Relaxed structures: InAs

In InAs, every As atom was replaced by N, P or Sb. Each began in the structure of InAs, and the atoms and the lattice relaxed within its symmetry.

InP (Fm-3m), held on the lattice of InAs, relaxed in PBEsol (VASP):
{"group": "Fm-3m", "cell": {"a": 5.656}, "sites": [["In", "4b", 0, 0, 0.5], ["P", "4a", 0, 0, 0]]}
